Relaxed structures: K3TaNb2O9

In K3TaNb2O9, every Nb atom was replaced by V or Bi. Each began in the structure of K3TaNb2O9, and the atoms and the lattice relaxed within its symmetry.

K3TaNb2O9 (P4/mmm), unstable to distortion according to a learned potential, relaxed in r2SCAN (VASP):
{"group": "P4/mmm", "cell": {"a": 3.996, "c": 11.99}, "sites": [["K", "1b", 0, 0, 0.5], ["K", "2g", 0, 0, 0.1674], ["Nb", "2h", 0.5, 0.5, 0.3334], ["O", "1d", 0.5, 0.5, 0.5], ["O", "2f", 0, 0.5, 0], ["O", "2h", 0.5, 0.5, 0.1667], ["O", "4i", 0, 0.5, 0.3335], ["Ta", "1c", 0.5, 0.5, 0]]}

K3TaV2O9 (P4/mmm), unstable to distortion according to a learned potential, relaxed in r2SCAN (VASP):
{"group": "P4/mmm", "cell": {"a": 3.885, "c": 11.542}, "sites": [["K", "1b", 0, 0, 0.5], ["K", "2g", 0, 0, 0.1769], ["O", "1d", 0.5, 0.5, 0.5], ["O", "2f", 0, 0.5, 0], ["O", "2h", 0.5, 0.5, 0.175], ["O", "4i", 0, 0.5, 0.3377], ["Ta", "1c", 0.5, 0.5, 0], ["V", "2h", 0.5, 0.5, 0.3373]]}

K3TaV2O9 (P4/mmm), unstable to distortion according to a learned potential, relaxed in PBEsol (VASP):
{"group": "P4/mmm", "cell": {"a": 3.878, "c": 11.516}, "sites": [["K", "1b", 0, 0, 0.5], ["K", "2g", 0, 0, 0.1772], ["O", "1d", 0.5, 0.5, 0.5], ["O", "2f", 0, 0.5, 0], ["O", "2h", 0.5, 0.5, 0.175], ["O", "4i", 0, 0.5, 0.3379], ["Ta", "1c", 0.5, 0.5, 0], ["V", "2h", 0.5, 0.5, 0.3375]]}

K3TaBi2O9 (P4/mmm), held on the lattice of K3TaNb2O9, relaxed in r2SCAN (VASP):
{"group": "P4/mmm", "cell": {"a": 3.996, "c": 11.99}, "sites": [["Bi", "2h", 0.5, 0.5, 0.3308], ["K", "1b", 0, 0, 0.5], ["K", "2g", 0, 0, 0.1629], ["O", "1d", 0.5, 0.5, 0.5], ["O", "2f", 0, 0.5, 0], ["O", "2h", 0.5, 0.5, 0.1603], ["O", "4i", 0, 0.5, 0.3286], ["Ta", "1c", 0.5, 0.5, 0]]}

K3TaBi2O9 (P4/mmm), held on the lattice of K3TaNb2O9, relaxed in PBEsol (VASP):
{"group": "P4/mmm", "cell": {"a": 3.987, "c": 11.962}, "sites": [["Bi", "2h", 0.5, 0.5, 0.3307], ["K", "1b", 0, 0, 0.5], ["K", "2g", 0, 0, 0.1626], ["O", "1d", 0.5, 0.5, 0.5], ["O", "2f", 0, 0.5, 0], ["O", "2h", 0.5, 0.5, 0.1599], ["O", "4i", 0, 0.5, 0.3278], ["Ta", "1c", 0.5, 0.5, 0]]}
